Crystal record: Sc2In2AlN5 (R-3m)

The starting structure is that of ScN (Fm-3m), with 1/5 of the Sc replaced by Al and 2/5 of the Sc replaced by In in one ordered arrangement.

Structure relaxed by r2SCAN in our DFT code. Also run on that structure: G0W0@r2SCAN (VASP).

Computing times, on virtual CPUs of a shared AMD EPYC server
Method | k-points | One run
r2SCAN (our DFT code) | 9×9×9 | 50 s on 1 CPU
r2SCAN (VASP) | 9×9×9 | not given
revTPSS (VASP) | 9×9×9 | not given
HLE17 (VASP) | 9×9×9 | not given
HSE06 (VASP) | 5×5×5 | not given
G0W0@r2SCAN (VASP) | 4×4×4 | not given
One run is the wall time to compute the 10-atom cell from scratch, at fixed geometry with those k-points, plus any analysis of its bands, orbitals and charges, which differs between methods.

The G0W0@r2SCAN gap is rough, as its basis and k-mesh aren't fully converged. For the thermal conductivity, force constants were fitted to randomly displaced supercells, with k-meshes of their own, for the phonons' Boltzmann equation with three-phonon, four-phonon and isotope scattering. The crystal is perfect, ordered and at its 0 K volume, and conduction and scattering by electrons are left out. With r2SCAN or PBEsol, half of about 90 measured crystals came within a fifth and nine in ten within a factor of 2, not counting the softest and most anharmonic, for which no value is given. Heat that tunnels between modes is added, by Wigner's formula. Where vibrations are sensitive to thermal motion, as here, PBEsol has typically come out a sixth too low. A random alloy can conduct several times less than an ordered one, and tens of times less if its masses differ widely. A learned potential lacks long-range dipole forces, and is typically 10 to 25% from DFT.

Method | Band gap (eV) | Formation energy (eV/atom) | Volume per atom (Å³) | Mean lattice thermal conductivity at 300 K (W/(m K))
r2SCAN | 1.84 | −1.051 | 11.25 | 7.84
G0W0@r2SCAN | 2.53 | n/a | n/a | n/a

In r2SCAN the gap is indirect; the valence edge is mainly N p; the conduction edge is mainly Sc d.

At 0 K, r2SCAN finds no imaginary vibration at the zone centre.

The crystal is trigonal (R-3m). Its primitive cell in extended XYZ format, in Å:
10
Lattice="1.5889 2.7521 0 -1.5889 2.7521 0 0 -1.8347 12.8663" pbc="T T T"
N 0 0 11.743
N 0 3.669 9.184
N 0 1.835 6.433
N 0 0 3.682
N 0 3.669 1.123
Al 0 0 0
Sc 0 1.835 10.446
Sc 0 1.835 2.42
In 0 0 7.805
In 0 3.669 5.061